Crystal record: BaPt3Si2 (P6/mmm)

BaPt3Si2 was modelled from BaPt3Ge2 (P6/mmm) by replacing Ge by Si.

Structure relaxed by r2SCAN in our DFT code. Relaxed separately: PBEsol (our DFT code).

Computing times, on virtual CPUs of a shared AMD EPYC server
Method | k-points | One run
r2SCAN (our DFT code) | 7×7×9 | 47 s on 1 CPU
PBEsol (our DFT code) | 7×7×9 | 24 s on 1 CPU
LAK (VASP) | 7×7×9 | not given
OFR2 (VASP) | 7×7×9 | not given
HSE06 (our DFT code) | 6×6×7 | 50 s on 4 CPUs
HSEsol (our DFT code) | 6×6×7 | 41 s on 4 CPUs
One run is the wall time to compute the 6-atom cell from scratch, at fixed geometry with those k-points, plus any analysis of its bands, orbitals and charges, which differs between methods.

A machine-learned potential finds that this structure, once disturbed, distorts and gains at least 42 meV per atom. The plasma energy is the unscreened one, from the bands' slopes on the Fermi surface, which was sampled on a fine grid of its own, and not on the k-mesh. It is not the plasmon's energy, which is shifted by transitions between bands. Among metals that have been measured, Drude fits to optical data mostly come within 10% of such values for simple and noble metals. They are up to about 40% lower for transition metals and their compounds, and lower still for strongly correlated ones. The mean over directions is a root mean square, and can be far from the value in any one direction: here the values in the basal plane and along c differ by a factor of up to 1.7. Spin-orbit coupling can matter with Pt: in tests on metals with 5d elements, it lowered the plasma energy by 5% typically and 17% at most. The product ρλ of resistivity and mean free path follows from the Fermi surface alone, which was sampled on a fine grid of its own, and not on the k-mesh. It assumes one mean free path λ for all electrons, and gives neither ρ nor λ by itself. The smaller it is, the less resistivity a thin film's or wire's surfaces add. As a guide to real films it is rough: among metals that have been measured, fits to resistivity against thickness match it for some, and are larger for most, at times tenfold. The mean over directions is a harmonic one, and can be far from the value in any one direction: here the values in the basal plane and along c differ by a factor of up to 2.0. Spin-orbit coupling can matter with Pt: in tests on W and Pt, it raised ρλ by 10 to 25%.

Property | r2SCAN | PBEsol
Formation energy (eV/atom) | −0.827 | −0.814
Volume per atom (Å³) | 18.60 | 18.20
Drude plasma energy (mean over directions), in eV | 5.62 | 5.59
Resistivity times mean free path, ρλ (mean over directions), in 10⁻¹⁶ Ω m² | 12.7 | 11.5

It has no band gap in r2SCAN. It has none in HSE06 or HSEsol either.

At 0 K, PBEsol finds it unstable, with imaginary vibration at the zone centre (down to 49i cm⁻¹).

data_BaPt3Si2
_symmetry_space_group_name_H-M 'P6/mmm'
_symmetry_Int_Tables_number 191
_cell_length_a 5.95
_cell_length_b 5.95
_cell_length_c 3.641
_cell_angle_alpha 90
_cell_angle_beta 90
_cell_angle_gamma 120
loop_
_atom_site_label
_atom_site_fract_x
_atom_site_fract_y
_atom_site_fract_z
Si1 0.3333 0.6667 0
Ba1 0 0 0
Pt1 0 0.5 0.5